Relaxed structures from a DFT study of interstitial C in AlN (P63mc)

They can include metastable forms, forms that only their symmetry keeps from distorting, and reference structures, such as a clean host or a free molecule. Many lattices were held, and may come from another functional.

A supercell with the defect (36 Al, 1 C and 36 N atoms, charge +2), relaxed in r2SCAN:
73
Lattice="9.3154 0 0 4.6577 8.0673 0 0 0 9.952" pbc="T T T"
Al 3.098 1.795 0.003
Al 4.653 4.485 0.011
Al 6.205 7.176 0.002
Al 9.314 7.172 0.001
N 8.767 2.109 1.514
N 3.141 1.789 1.914
N 6.165 1.804 1.9
N 4.643 4.49 1.908
N 7.73 4.515 1.9
N 10.866 4.472 1.897
N 6.232 7.142 1.914
N 9.323 7.167 1.911
N 12.428 7.178 1.896
C 9.681 1.582 2.038
Al 4.67 0.891 2.498
Al 3.114 3.582 2.508
Al 6.182 3.602 2.5
Al 4.665 6.268 2.508
Al 7.774 6.267 2.498
Al 10.879 6.268 2.483
Al 7.504 0.778 2.588
Al 9.289 3.869 2.588
Al 1.905 0.693 2.705
N 4.667 0.889 4.39
N 7.779 0.9 4.408
N 3.113 3.577 4.397
N 6.209 3.586 4.388
N 9.32 3.57 4.408
N 4.669 6.272 4.397
N 7.774 6.271 4.39
N 10.876 6.27 4.374
N 1.596 0.871 4.509
Al 3.153 1.812 5.041
Al 6.195 1.812 4.997
Al 9.336 1.781 5.035
Al 4.659 4.481 4.995
Al 7.738 4.486 4.997
Al 10.902 4.488 4.993
Al 6.217 7.12 5.041
Al 12.432 7.139 4.993
Al 9.326 7.165 4.994
N 3.125 1.802 6.909
N 6.193 1.801 6.871
N 4.658 4.482 6.889
N 7.747 4.493 6.871
N 10.886 4.491 6.869
N 6.212 7.15 6.909
N 9.319 7.169 6.886
N 12.422 7.151 6.869
N 9.311 1.795 6.97
Al 1.604 0.867 7.441
Al 7.7 0.859 7.411
Al 9.317 3.659 7.411
Al 4.661 0.89 7.487
Al 3.114 3.592 7.489
Al 6.203 3.59 7.478
Al 4.656 6.264 7.489
Al 7.77 6.276 7.487
Al 10.867 6.275 7.476
N 7.708 0.871 9.302
N 9.31 3.647 9.301
N 1.545 0.901 9.357
N 4.645 0.894 9.379
Al 9.271 1.819 9.409
N 3.1 3.585 9.385
N 6.209 3.586 9.377
N 4.656 6.279 9.385
N 7.758 6.287 9.379
N 10.866 6.276 9.375
Al 6.189 1.796 9.938
Al 7.75 4.499 9.938
Al 10.869 4.487 9.935
Al 12.417 7.168 9.935

A supercell with the defect (96 Al, 1 C and 96 N atoms, charge +2), relaxed in r2SCAN:
193
Lattice="12.4205 0 0 6.2102 10.7565 0 0 0 14.928" pbc="T T T"
Al 3.114 1.795 -0.001
Al 4.655 4.485 0.003
Al 7.752 4.488 0
Al 6.206 7.171 0.003
Al 7.766 9.851 -0.001
Al 10.869 9.859 0
N 11.875 2.107 1.565
N 3.18 1.786 1.909
N 6.215 1.807 1.892
N 9.237 1.804 1.895
N 4.647 4.482 1.905
N 7.747 4.49 1.901
N 10.818 4.544 1.895
N 13.972 4.479 1.893
N 6.204 7.178 1.905
N 9.305 7.158 1.892
N 12.422 7.165 1.905
N 15.533 7.166 1.895
N 7.806 9.797 1.909
N 10.875 9.855 1.911
N 13.978 9.861 1.905
N 17.079 9.861 1.893
C 12.83 1.556 1.98
Al 4.732 0.891 2.501
Al 7.712 0.892 2.5
Al 3.117 3.583 2.51
Al 6.203 3.595 2.494
Al 9.281 3.605 2.501
Al 4.662 6.272 2.494
Al 7.751 6.276 2.494
Al 10.846 6.321 2.5
Al 13.992 6.298 2.491
Al 9.357 8.902 2.501
Al 15.514 8.936 2.491
Al 6.218 8.955 2.51
Al 12.432 8.957 2.497
Al 10.582 0.777 2.575
Al 12.381 3.893 2.575
Al 1.945 0.67 2.671
N 4.667 0.893 4.397
N 7.77 0.896 4.395
N 10.875 0.901 4.388
N 3.105 3.578 4.404
N 6.21 3.583 4.391
N 9.317 3.585 4.396
N 12.421 3.578 4.388
N 4.659 6.274 4.39
N 7.765 6.277 4.391
N 10.873 6.27 4.395
N 13.976 6.265 4.387
N 6.218 8.969 4.404
N 9.324 8.958 4.397
N 12.429 8.96 4.391
N 15.536 8.967 4.387
N 1.599 0.871 4.467
Al 3.146 1.806 5.046
Al 6.218 1.797 4.997
Al 9.303 1.806 5.014
Al 12.438 1.782 5.007
Al 4.664 4.485 4.989
Al 7.756 4.486 4.987
Al 10.851 4.486 5.014
Al 13.991 4.484 5.012
Al 6.21 7.164 4.989
Al 9.316 7.162 4.997
Al 12.426 7.17 4.989
Al 15.531 7.168 4.987
Al 7.772 9.818 5.046
Al 17.085 9.844 5.012
Al 10.88 9.853 4.996
Al 13.977 9.856 4.989
N 3.113 1.792 6.92
N 6.213 1.792 6.886
N 9.322 1.79 6.897
N 12.425 1.79 6.892
N 4.658 4.481 6.882
N 7.763 4.481 6.88
N 10.873 4.476 6.897
N 13.97 4.476 6.897
N 6.21 7.17 6.882
N 9.317 7.168 6.886
N 12.423 7.169 6.88
N 15.526 7.17 6.878
N 7.767 9.853 6.92
N 10.871 9.858 6.887
N 13.975 9.858 6.88
N 17.081 9.865 6.897
Al 1.557 0.894 7.502
Al 4.67 0.89 7.49
Al 7.761 0.891 7.477
Al 10.873 0.897 7.5
Al 3.114 3.591 7.489
Al 6.211 3.587 7.477
Al 9.309 3.589 7.479
Al 12.422 3.581 7.5
Al 4.659 6.274 7.475
Al 7.762 6.273 7.477
Al 10.872 6.279 7.477
Al 13.974 6.279 7.475
Al 6.21 8.953 7.489
Al 9.328 8.956 7.49
Al 12.425 8.961 7.476
Al 15.522 8.96 7.475
N 1.545 0.901 9.408
N 4.661 0.893 9.379
N 7.759 0.894 9.368
N 10.874 0.901 9.406
N 3.11 3.589 9.377
N 6.209 3.586 9.372
N 9.309 3.59 9.367
N 12.42 3.579 9.406
N 4.657 6.275 9.371
N 7.762 6.276 9.372
N 10.869 6.28 9.368
N 13.973 6.279 9.367
N 6.21 8.959 9.377
N 9.321 8.963 9.379
N 12.422 8.964 9.37
N 15.522 8.962 9.367
Al 9.297 1.801 9.946
Al 10.852 4.493 9.946
Al 3.118 1.798 9.956
Al 6.21 1.795 9.96
Al 12.42 1.793 9.998
Al 4.662 4.486 9.963
Al 7.756 4.486 9.96
Al 13.986 4.494 9.95
Al 6.209 7.166 9.963
Al 9.313 7.17 9.96
Al 12.421 7.174 9.958
Al 15.526 7.171 9.958
Al 7.764 9.847 9.956
Al 17.074 9.843 9.95
Al 10.872 9.858 9.965
Al 13.971 9.858 9.958
N 9.285 1.804 11.838
N 10.843 4.501 11.838
N 13.99 4.499 11.842
N 17.071 9.835 11.842
N 3.117 1.799 11.854
N 6.204 1.797 11.857
N 4.657 4.484 11.861
N 7.755 4.486 11.858
N 6.207 7.17 11.861
N 9.308 7.173 11.857
N 12.419 7.172 11.857
N 15.526 7.17 11.856
N 7.763 9.846 11.854
N 10.867 9.86 11.862
N 13.971 9.86 11.857
N 12.412 1.797 11.983
Al 1.611 0.863 12.402
Al 4.666 0.895 12.443
Al 7.744 0.895 12.437
Al 10.786 0.855 12.374
Al 3.111 3.591 12.442
Al 6.206 3.589 12.444
Al 9.301 3.594 12.435
Al 12.416 3.677 12.374
Al 4.657 6.275 12.445
Al 7.758 6.276 12.444
Al 10.86 6.292 12.437
Al 13.976 6.289 12.44
Al 6.208 8.955 12.442
Al 9.321 8.957 12.443
Al 12.419 8.964 12.445
Al 15.515 8.954 12.44
N 1.555 0.895 14.332
N 4.653 0.895 14.343
N 7.748 0.894 14.336
N 10.809 0.873 14.277
Al 12.38 1.816 14.321
N 3.098 3.583 14.348
N 6.205 3.588 14.344
N 9.312 3.588 14.343
N 12.412 3.649 14.277
N 4.657 6.276 14.345
N 7.758 6.279 14.344
N 10.863 6.289 14.336
N 13.973 6.28 14.343
N 6.21 8.972 14.348
N 9.315 8.97 14.343
N 12.419 8.965 14.347
N 15.521 8.962 14.343
Al 6.204 1.798 14.919
Al 9.284 1.797 14.909
Al 10.848 4.507 14.909
Al 13.975 4.492 14.907
Al 9.308 7.174 14.919
Al 12.418 7.175 14.925
Al 15.527 7.17 14.922
Al 13.968 9.86 14.925
Al 17.07 9.853 14.907

A supercell with the defect (36 Al, 1 C and 36 N atoms, charge +2), relaxed in HSE06 with r2SCAN's correction to the forces for the k-mesh:
73
Lattice="9.3133 0 0 4.6567 8.0656 0 0 0 9.9491" pbc="T T T"
Al 4.652 4.484 0.008
N 8.756 2.108 1.517
N 3.136 1.787 1.91
N 6.16 1.801 1.898
N 4.639 4.488 1.904
N 7.727 4.513 1.898
N 10.86 4.469 1.894
N 6.226 7.141 1.91
N 9.318 7.163 1.908
N 12.422 7.175 1.894
C 9.675 1.584 2.019
Al 4.665 0.892 2.492
Al 3.114 3.581 2.503
Al 6.18 3.601 2.495
Al 4.664 6.267 2.503
Al 7.768 6.267 2.491
Al 10.876 6.267 2.477
Al 7.49 0.771 2.594
Al 9.285 3.881 2.593
Al 1.904 0.693 2.698
N 4.667 0.891 4.384
N 7.778 0.902 4.409
N 3.114 3.58 4.392
N 6.209 3.588 4.383
N 9.32 3.572 4.409
N 4.669 6.273 4.392
N 7.773 6.272 4.383
N 10.875 6.271 4.368
N 1.595 0.876 4.502
Al 3.151 1.813 5.034
Al 6.191 1.813 4.994
Al 9.332 1.782 5.034
Al 4.658 4.481 4.99
Al 7.734 4.487 4.994
Al 10.9 4.488 4.99
Al 6.215 7.119 5.034
Al 12.429 7.136 4.99
Al 9.323 7.164 4.987
N 3.122 1.8 6.902
N 6.187 1.799 6.866
N 4.654 4.479 6.884
N 7.741 4.491 6.866
N 10.882 4.489 6.864
N 6.208 7.145 6.902
N 12.416 7.145 6.864
N 9.314 7.165 6.88
N 9.307 1.792 6.971
Al 1.608 0.864 7.432
Al 7.693 0.856 7.404
Al 9.314 3.663 7.404
Al 4.659 0.889 7.482
Al 3.113 3.591 7.483
Al 6.201 3.589 7.474
Al 4.655 6.262 7.483
Al 7.768 6.274 7.482
Al 10.864 6.273 7.471
N 1.55 0.901 9.348
N 7.71 0.873 9.293
N 9.311 3.646 9.294
N 4.647 0.896 9.373
Al 9.273 1.816 9.376
N 3.102 3.586 9.379
N 6.211 3.587 9.373
N 4.657 6.281 9.379
N 7.759 6.287 9.373
N 10.867 6.276 9.37
Al 3.099 1.794 9.948
Al 6.19 1.795 9.933
Al 7.75 4.496 9.933
Al 10.866 4.485 9.929
Al 6.205 7.174 9.948
Al 9.312 7.17 9.947
Al 12.415 7.167 9.929

A supercell with the defect (36 Al, 1 C and 36 N atoms, charge +2), relaxed in PBEsol with r2SCAN's correction to the forces for the k-mesh:
73
Lattice="9.3391 0 0 4.6695 8.0879 0 0 0 9.9644" pbc="T T T"
Al 4.666 4.495 0.006
N 8.772 2.124 1.488
N 3.14 1.793 1.912
N 6.179 1.807 1.9
N 4.652 4.499 1.907
N 7.746 4.524 1.899
N 10.892 4.481 1.895
N 6.24 7.161 1.911
N 9.344 7.183 1.91
N 12.458 7.191 1.895
C 9.681 1.599 2.048
Al 4.677 0.893 2.495
Al 3.121 3.591 2.506
Al 6.197 3.611 2.498
Al 4.676 6.284 2.505
Al 7.791 6.287 2.496
Al 10.906 6.284 2.48
Al 7.522 0.776 2.592
Al 9.313 3.881 2.592
Al 1.896 0.701 2.705
N 4.681 0.894 4.391
N 7.802 0.904 4.417
N 3.123 3.589 4.399
N 6.228 3.598 4.39
N 9.347 3.58 4.417
N 4.683 6.29 4.399
N 7.796 6.289 4.391
N 10.906 6.289 4.375
N 1.602 0.876 4.519
Al 3.162 1.817 5.043
Al 6.21 1.818 4.999
Al 9.36 1.785 5.041
Al 4.671 4.492 4.997
Al 7.757 4.498 4.999
Al 10.931 4.5 4.995
Al 6.233 7.137 5.043
Al 9.35 7.184 4.994
Al 12.464 7.155 4.995
N 3.131 1.805 6.916
N 6.204 1.804 6.877
N 4.667 4.49 6.895
N 7.762 4.503 6.877
N 10.913 4.501 6.875
N 6.225 7.163 6.916
N 9.34 7.185 6.892
N 12.451 7.164 6.875
N 9.332 1.797 6.98
Al 1.609 0.867 7.443
Al 7.718 0.859 7.413
Al 9.34 3.67 7.413
Al 4.673 0.891 7.494
Al 3.122 3.601 7.495
Al 6.219 3.598 7.484
Al 4.668 6.278 7.495
Al 7.79 6.291 7.494
Al 10.895 6.29 7.482
N 7.729 0.872 9.309
N 9.338 3.661 9.309
N 1.553 0.905 9.364
N 4.659 0.9 9.39
Al 9.296 1.823 9.411
N 3.112 3.596 9.395
N 6.229 3.597 9.388
N 4.671 6.297 9.395
N 7.78 6.306 9.389
N 10.897 6.294 9.384
Al 6.207 1.8 9.947
Al 7.771 4.51 9.947
Al 10.898 4.498 9.943
Al 12.45 7.185 9.943
Al 3.104 1.799 9.962
Al 6.221 7.196 9.961
Al 9.338 7.191 9.961
